Relaxed structures: CuBC4N4

In CuBC4N4, one Cu atom in 4 was replaced by Mn or Sb. All runs used one cell of 40 atoms, in which the atoms and the lattice relaxed.

CuBC4N4 (P-43m), relaxed in r2SCAN+rVV10:
{"group": "P-43m", "cell": {"a": 5.37}, "sites": [["B", "1b", 0.5, 0.5, 0.5], ["C", "4e", 0.3301, 0.3301, 0.6699], ["Cu", "1a", 0, 0, 0], ["N", "4e", 0.2062, 0.2062, 0.7938]]}

Mn substituting for Cu in CuBC4N4 (P-43m), 1 in 4, spin-polarized, relaxed in r2SCAN:
{"group": "I-43m", "cell": {"a": 10.811}, "sites": [["B", "8c", 0.2477, 0.2477, 0.2477], ["C", "8c", 0.168, 0.168, 0.832], ["C", "24g", 0.1633, 0.1633, 0.3328], ["Cu", "6b", 0, 0, 0.5], ["Mn", "2a", 0, 0, 0], ["N", "8c", 0.1061, 0.1061, 0.8939], ["N", "24g", 0.1025, 0.1025, 0.396]]}

Mn substituting for Cu in CuBC4N4 (P-43m), 1 in 4, spin-polarized, relaxed in PBEsol:
{"group": "I-43m", "cell": {"a": 10.761}, "sites": [["B", "8c", 0.2488, 0.2488, 0.2488], ["C", "8c", 0.1666, 0.1666, 0.8334], ["C", "24g", 0.164, 0.164, 0.3339], ["Cu", "6b", 0, 0, 0.5], ["Mn", "2a", 0, 0, 0], ["N", "8c", 0.104, 0.104, 0.896], ["N", "24g", 0.1022, 0.1022, 0.397]]}

Mn substituting for Cu in CuBC4N4 (P-43m), 1 in 4, spin-polarized, relaxed in r2SCAN+rVV10:
{"group": "I-43m", "cell": {"a": 10.779}, "sites": [["B", "8c", 0.2477, 0.2477, 0.2477], ["C", "8c", 0.1679, 0.1679, 0.8321], ["C", "24g", 0.1632, 0.1632, 0.3329], ["Cu", "6b", 0, 0, 0.5], ["Mn", "2a", 0, 0, 0], ["N", "8c", 0.1058, 0.1058, 0.8942], ["N", "24g", 0.1023, 0.1023, 0.3963]]}

Sb substituting for Cu in CuBC4N4 (P-43m), 1 in 4, relaxed in r2SCAN:
40
Lattice="4.8626 5.6033 5.4397 -5.2369 5.9575 -5.4183 -4.8624 -5.5821 5.4185" pbc="T T T"
C -6.546 4.074 -3.523
B -2.844 3.315 -2.756
C -3.721 4.17 -1.752
C -6.696 2.32 -1.673
C -2.063 7.593 -1.718
N -6.003 1.549 -1.167
N -1.41 6.847 -1.126
N -4.244 4.838 -0.973
N -6.319 -0.686 0.927
N -3.75 1.071 0.913
N -1.096 4.545 1.154
N 0.738 7.044 1.155
N -0.949 10.225 1.206
N 0.482 1.299 1.309
N -6.302 4.723 1.301
C -6.969 -1.312 1.642
C -3.117 1.707 1.635
C -1.601 3.766 1.839
C 1.229 7.823 1.849
C -6.899 3.964 1.934
C 1.251 1.865 1.963
B -2.405 2.673 2.662
B -2.322 -2.658 2.841
B 2.295 2.661 2.857
C -6.556 -2.932 3.513
C -3.561 3.355 3.491
C -3.175 -1.611 3.684
C -1.548 1.834 3.694
C 1.455 3.658 3.761
N -5.68 -3.365 4.125
N -4.408 3.833 4.113
N -3.806 -0.852 4.283
N 0.772 4.437 4.267
N -1.03 1.175 4.486
Sb -5.2 5.915 4.954
Cu -0.179 5.796 5.219
Cu -5.034 0.206 5.378
Cu -0.014 0.012 5.672
N 1.031 1.226 6.764
C 1.62 1.995 7.392

Sb substituting for Cu in CuBC4N4 (P-43m), 1 in 4, relaxed in r2SCAN+rVV10:
40
Lattice="4.7725 5.6181 5.3923 -5.1729 5.9934 -5.3621 -4.7796 -5.5887 5.3694" pbc="T T T"
C -6.435 4.123 -3.522
B -2.815 3.363 -2.709
C -6.558 2.385 -1.652
C -3.693 4.208 -1.703
C -2.079 7.588 -1.694
N -5.87 1.594 -1.17
N -1.418 6.845 -1.107
N -4.208 4.882 -0.923
N -6.25 -0.618 0.918
N -3.641 1.046 0.885
N -0.953 10.284 1.132
N 0.434 1.264 1.243
N -1.071 4.572 1.16
N 0.718 7.084 1.153
N -6.251 4.742 1.311
C -6.88 -1.258 1.639
C -3.041 1.702 1.617
C -1.569 3.786 1.842
C 1.18 1.828 1.926
C -6.839 3.962 1.926
C 1.187 7.875 1.851
B -2.37 2.685 2.652
B -2.255 -2.633 2.812
B 2.213 2.618 2.832
C -6.436 -2.881 3.504
C -3.545 3.362 3.454
C -3.095 -1.577 3.651
C -1.528 1.857 3.7
C 1.379 3.617 3.736
N -5.564 -3.331 4.11
N -4.391 3.861 4.06
N -3.72 -0.812 4.247
N 0.71 4.419 4.227
N -1.028 1.19 4.496
Sb -5.154 5.968 4.828
Cu -0.183 5.823 5.147
Cu -4.945 0.229 5.339
Cu -0.032 0.011 5.667
N 1.006 1.227 6.741
C 1.591 2.019 7.344
